Relaxed structures: Cd5S4Se

Biaxial strain was applied to Cd5S4Se in the (10-10) plane. Positive strain is tensile. Indices refer to the conventional cell of the ordered crystal (R3m). On the cubic axes of the simpler crystal in which S and Se aren't told apart, (10-10) is of the type {211}. The atoms and the rest of the lattice relaxed, so that the only stress is the imposed one.

Cd5S4Se (R3m), -1.6% biaxial strain in the (10-10) plane, relaxed in PBEsol (VASP):
{"group": "Cm", "cell": {"a": 7.334, "b": 4.092, "c": 16.943, "beta": 99.26}, "sites": [["Cd", "2a", 0.0018, 0, 0.0008], ["Cd", "2a", 0.1032, 0.5, 0.8042], ["Cd", "2a", 0.2047, 0, 0.6076], ["Cd", "2a", 0.2996, 0.5, 0.3935], ["Cd", "2a", 0.4002, 0, 0.1975], ["S", "2a", 0.0501, 0.5, 0.6539], ["S", "2a", 0.2457, 0.5, 0.2437], ["S", "2a", 0.3472, 0, 0.0471], ["S", "2a", 0.4486, 0.5, 0.8505], ["Se", "2a", 0.1489, 0, 0.4512]]}

Cd5S4Se (R3m), -0.8% biaxial strain in the (10-10) plane, relaxed in PBEsol (VASP):
{"group": "Cm", "cell": {"a": 7.268, "b": 4.126, "c": 17.055, "beta": 98.66}, "sites": [["Cd", "2a", 0.1003, 0.5, 0.8029], ["Cd", "2a", 0.2012, 0, 0.6068], ["Cd", "2a", 0.2966, 0.5, 0.3929], ["Cd", "2a", 0.3981, 0, 0.1962], ["Cd", "2a", 0.4992, 0.5, 0.9996], ["S", "2a", 0.0506, 0, 0.1491], ["S", "2a", 0.1517, 0.5, 0.9524], ["S", "2a", 0.2529, 0, 0.7558], ["S", "2a", 0.4492, 0, 0.3458], ["Se", "2a", 0.3501, 0.5, 0.5485]]}

Cd5S4Se (R3m), +0.8% biaxial strain in the (10-10) plane, relaxed in PBEsol (VASP):
{"group": "Cm", "cell": {"a": 7.139, "b": 4.192, "c": 17.277, "beta": 97.42}, "sites": [["Cd", "2a", 0.1, 0.5, 0.803], ["Cd", "2a", 0.2011, 0, 0.6062], ["Cd", "2a", 0.2966, 0.5, 0.3926], ["Cd", "2a", 0.3985, 0, 0.1964], ["Cd", "2a", 0.4992, 0.5, 0.9997], ["S", "2a", 0.0522, 0.5, 0.6549], ["S", "2a", 0.2496, 0.5, 0.2451], ["S", "2a", 0.3504, 0, 0.0484], ["S", "2a", 0.4512, 0.5, 0.8517], ["Se", "2a", 0.1513, 0, 0.4521]]}

Cd5S4Se (R3m), +1.6% biaxial strain in the (10-10) plane, relaxed in PBEsol (VASP):
{"group": "Cm", "cell": {"a": 7.076, "b": 4.225, "c": 17.388, "beta": 96.78}, "sites": [["Cd", "2a", 0.0991, 0.5, 0.8026], ["Cd", "2a", 0.2002, 0, 0.6059], ["Cd", "2a", 0.2954, 0.5, 0.3923], ["Cd", "2a", 0.3977, 0, 0.1961], ["Cd", "2a", 0.4985, 0.5, 0.9993], ["S", "2a", 0.0531, 0.5, 0.6553], ["S", "2a", 0.2506, 0.5, 0.2455], ["S", "2a", 0.3513, 0, 0.0487], ["S", "2a", 0.452, 0.5, 0.852], ["Se", "2a", 0.1519, 0, 0.4523]]}

Cd5S4Se (R3m), +1.6% biaxial strain in the (10-10) plane, other dimensions held, relaxed in PBEsol (VASP):
{"group": "Cm", "cell": {"a": 7.203, "b": 4.225, "c": 17.435, "beta": 97.92}, "sites": [["Cd", "2a", 0.001, 0, 0.0003], ["Cd", "2a", 0.1017, 0.5, 0.8035], ["Cd", "2a", 0.2033, 0, 0.6072], ["Cd", "2a", 0.2997, 0.5, 0.3938], ["Cd", "2a", 0.4004, 0, 0.1971], ["S", "2a", 0.0487, 0, 0.1483], ["S", "2a", 0.1494, 0.5, 0.9516], ["S", "2a", 0.25, 0, 0.7548], ["S", "2a", 0.4479, 0, 0.3451], ["Se", "2a", 0.348, 0.5, 0.5482]]}
